HfMoSi4 (Cmme)

This crystal was modelled from WMoSi4 (Cmme; itself made from WSi2 by substitution) by replacing W by Hf.

VASP relaxed the cell in r2SCAN, with PBE PAW potentials (Si, Mo_sv, Hf_pv), a 450 eV cutoff, Gaussian smearing of 0.1 eV. A copy was also relaxed with PBE (GPAW), the machine-learned potential PET-OMAD-S and PBEsol (VASP).

Computing times, on virtual CPUs of a shared server
Method | k-points | One run
r2SCAN (VASP) | 8×8×4 | not given
r2SCAN (GPAW) | 8×8×4 | 5.7 min on 8 CPUs
PBE (GPAW) | 8×8×4 | 2.2 min on 6 CPUs
PBEsol (VASP) | 8×8×4 | not given
LAK (VASP) | 8×8×4 | not given
PET-OMAD-S | n/a | under 1 s on 1 CPU
One run is the wall time to compute the 12-atom cell from scratch, at fixed geometry with those k-points, plus any analysis of its bands, orbitals and charges, which differs between methods.

The density of states is a broadened average over interpolated bands, and can be 20% or more from the value at the Fermi level itself. The orbitals' densities at the program's own Fermi level add up to more than the r2SCAN density of states. Two such values in three are over 10% too low, and some by half.

{"space_group": "Cmme (No. 67)", "abc_angstrom": [4.622, 8.148, 9.364], "angles": [90, 90, 90], "sites": [["Si", "8m", 0, 0.0818, 0.6445], ["Si", "8m", 0, 0.0843, 0.12], ["Mo", "4g", 0, 0.75, 0.1192], ["Hf", "4g", 0, 0.25, 0.3814]]}

Property | Method and value
Formation energy (eV/atom) | r2SCAN gives −0.334, PBE gives −0.376, PET-OMAD-S gives −0.496, PBEsol gives −0.489
Volume per atom (Å³) | r2SCAN gives 14.69, PBE gives 14.98, PET-OMAD-S gives 14.55, PBEsol gives 14.53
Bulk modulus (GPa) | PET-OMAD-S gives 160
Density of states within 0.4 eV of E_F (states/eV per atom) | r2SCAN gives 0.27, PBE gives 0.31, PBEsol gives 0.30

It has no band gap in r2SCAN, and the states at the Fermi level are mainly Hf d, Mo d and Si p.

At 0 K, PET-OMAD-S finds no imaginary vibration in a supercell of 48 atoms.